Relaxed structures: BaZrO3

In BaZrO3, one O atom in 24 was replaced by H or As. All runs used one cell of 40 atoms, in which the atoms and the lattice relaxed.

BaZrO3 (Pm-3m), relaxed in PBEsol0:
{"group": "Pm-3m", "cell": {"a": 4.16}, "sites": [["Ba", "1a", 0, 0, 0], ["O", "3c", 0, 0.5, 0.5], ["Zr", "1b", 0.5, 0.5, 0.5]]}

H substituting for O in BaZrO3 (Pm-3m), 1 in 24, spin-polarized, relaxed in r2SCAN:
{"group": "P4/mmm", "cell": {"a": 8.412, "c": 8.424}, "sites": [["Ba", "4j", 0.254, 0.254, 0], ["Ba", "4k", 0.2555, 0.2555, 0.5], ["H", "1a", 0, 0, 0], ["O", "1b", 0, 0, 0.5], ["O", "1c", 0.5, 0.5, 0], ["O", "1d", 0.5, 0.5, 0.5], ["O", "2e", 0, 0.5, 0.5], ["O", "2f", 0, 0.5, 0], ["O", "8s", 0, 0.2471, 0.2417], ["O", "8t", 0.2499, 0.5, 0.2514], ["Zr", "2g", 0, 0, 0.2592], ["Zr", "2h", 0.5, 0.5, 0.2499], ["Zr", "4i", 0, 0.5, 0.2486]]}

H substituting for O in BaZrO3 (Pm-3m), 1 in 24, spin-polarized, relaxed in PBEsol:
{"group": "P4/mmm", "cell": {"a": 8.36, "c": 8.37}, "sites": [["Ba", "4j", 0.2535, 0.2535, 0], ["Ba", "4k", 0.256, 0.256, 0.5], ["H", "1a", 0, 0, 0], ["O", "1b", 0, 0, 0.5], ["O", "1c", 0.5, 0.5, 0], ["O", "1d", 0.5, 0.5, 0.5], ["O", "2e", 0, 0.5, 0.5], ["O", "2f", 0, 0.5, 0], ["O", "8s", 0, 0.2472, 0.2402], ["O", "8t", 0.2499, 0.5, 0.252], ["Zr", "2g", 0, 0, 0.2588], ["Zr", "2h", 0.5, 0.5, 0.2498], ["Zr", "4i", 0, 0.5, 0.2485]]}

H substituting for O in BaZrO3 (Pm-3m), 1 in 24, spin-polarized, relaxed in HSE06:
{"group": "P4/mmm", "cell": {"a": 8.382, "c": 8.406}, "sites": [["Ba", "4j", 0.2539, 0.2539, 0], ["Ba", "4k", 0.2548, 0.2548, 0.5], ["H", "1a", 0, 0, 0], ["O", "1b", 0, 0, 0.5], ["O", "1c", 0.5, 0.5, 0], ["O", "1d", 0.5, 0.5, 0.5], ["O", "2e", 0, 0.5, 0.5], ["O", "2f", 0, 0.5, 0], ["O", "8s", 0, 0.2474, 0.2431], ["O", "8t", 0.25, 0.5, 0.2509], ["Zr", "2g", 0, 0, 0.2592], ["Zr", "2h", 0.5, 0.5, 0.25], ["Zr", "4i", 0, 0.5, 0.2486]]}

H substituting for O in BaZrO3 (Pm-3m), 1 in 24, spin-polarized, relaxed in PBEsol0:
{"group": "P4/mmm", "cell": {"a": 8.319, "c": 8.338}, "sites": [["Ba", "4j", 0.2541, 0.2541, 0], ["Ba", "4k", 0.2548, 0.2548, 0.5], ["H", "1a", 0, 0, 0], ["O", "1b", 0, 0, 0.5], ["O", "1c", 0.5, 0.5, 0], ["O", "1d", 0.5, 0.5, 0.5], ["O", "2e", 0, 0.5, 0.5], ["O", "2f", 0, 0.5, 0], ["O", "8s", 0, 0.2475, 0.2425], ["O", "8t", 0.25, 0.5, 0.2511], ["Zr", "2g", 0, 0, 0.2586], ["Zr", "2h", 0.5, 0.5, 0.2501], ["Zr", "4i", 0, 0.5, 0.2486]]}

As substituting for O in BaZrO3 (Pm-3m), 1 in 24, spin-polarized, relaxed in r2SCAN:
40
Lattice="8.6948 0 0 0 8.4417 0 0 0 8.3937" pbc="T T T"
O 2.589 2.113 0.03
O 6.085 2.113 0.028
As 8.687 2.113 1.926
O 4.339 6.334 1.994
Zr 2.474 2.113 2.076
Zr 6.207 2.113 2.074
O 2.444 4.246 2.105
O 6.234 4.247 2.104
Zr 2.226 6.334 2.082
Zr 6.474 6.334 2.081
O 8.682 6.334 2.137
O 2.444 8.422 2.105
O 6.234 8.421 2.104
O 4.341 2.113 2.766
O 1.939 2.113 4.243
O 6.738 2.113 4.245
Ba 0 4.266 4.235
Ba 4.348 4.304 4.224
O 2.21 6.334 4.197
O 6.469 6.334 4.198
Ba 0 8.402 4.235
Ba 4.348 8.364 4.224
O 4.335 2.113 6.087
O 8.687 6.334 6.215
Zr 2.193 2.113 6.271
Zr 6.512 2.113 6.274
O 2.135 4.233 6.32
O 6.542 4.234 6.321
Zr 2.179 6.334 6.268
O 4.337 6.334 6.343
Zr 6.516 6.334 6.268
O 2.135 8.435 6.32
O 6.542 8.435 6.321
O 8.681 2.113 6.566
Ba 4.344 4.31 8.327
Ba 0 4.383 8.259
Ba 0 8.285 8.259
Ba 4.344 8.358 8.327
O 2.073 6.334 8.37
O 6.608 6.334 8.37

As substituting for O in BaZrO3 (Pm-3m), 1 in 24, spin-polarized, relaxed in PBEsol:
40
Lattice="8.6128 0 -0.0005 0 8.3989 0 -0.0005 0 8.3386" pbc="T T T"
O 2.604 2.103 0.029
O 5.995 2.103 0.029
As 8.607 2.103 1.885
O 4.301 6.302 1.931
Zr 2.461 2.103 2.067
Zr 6.139 2.103 2.069
O 2.442 4.223 2.097
O 6.16 4.223 2.098
Zr 2.192 6.302 2.063
Zr 6.41 6.302 2.063
O 8.609 6.302 2.141
O 2.442 8.381 2.097
O 6.16 8.381 2.098
O 4.3 2.103 2.833
O 1.865 2.103 4.21
O 6.732 2.103 4.211
Ba 8.607 4.232 4.196
Ba 4.302 4.3 4.196
O 2.22 6.302 4.165
O 6.383 6.302 4.165
Ba 4.302 8.304 4.196
Ba 8.607 8.372 4.196
O 4.298 2.103 6.017
O 8.607 6.302 6.146
Zr 2.165 2.103 6.232
Zr 6.444 2.103 6.234
Zr 2.149 6.302 6.223
Zr 6.452 6.302 6.223
O 2.109 4.21 6.281
O 6.487 4.21 6.282
O 4.3 6.302 6.321
O 2.109 8.394 6.281
O 6.487 8.394 6.282
O 8.603 2.103 6.564
Ba 8.608 4.361 8.192
Ba 8.608 8.243 8.192
Ba 4.301 4.295 8.273
O 2.023 6.302 8.312
O 6.579 6.302 8.312
Ba 4.301 8.309 8.273

As substituting for O in BaZrO3 (Pm-3m), 1 in 24, spin-polarized, relaxed in PBEsol0:
40
Lattice="8.5969 0 0.0001 0 8.3553 0 0.0001 0 8.2947" pbc="T T T"
O 2.585 2.092 0.029
O 6 2.092 0.029
As 8.591 2.092 1.879
O 4.293 6.269 1.959
Zr 2.454 2.092 2.061
Zr 6.132 2.092 2.06
O 2.424 4.201 2.08
O 6.162 4.201 2.08
Zr 2.191 6.269 2.057
Zr 6.394 6.269 2.057
O 8.592 6.269 2.115
O 2.424 8.337 2.08
O 6.162 8.337 2.08
O 4.293 2.092 2.774
O 2.2 6.269 4.146
O 6.386 6.269 4.145
O 1.894 2.092 4.188
O 6.691 2.092 4.188
Ba 8.591 4.212 4.182
Ba 4.293 4.269 4.179
Ba 4.293 8.269 4.179
Ba 8.591 8.326 4.182
O 4.292 2.092 5.999
O 8.591 6.269 6.133
Zr 2.16 2.092 6.205
Zr 6.427 2.092 6.204
O 2.114 4.189 6.244
O 6.472 4.189 6.244
Zr 2.148 6.269 6.193
Zr 6.438 6.269 6.193
O 2.114 8.349 6.244
O 6.472 8.349 6.244
O 4.294 6.269 6.273
O 8.591 2.092 6.505
Ba 4.293 4.269 8.23
Ba 8.591 4.345 8.157
Ba 8.591 8.194 8.157
Ba 4.293 8.269 8.23
O 2.044 6.269 8.269
O 6.542 6.269 8.269
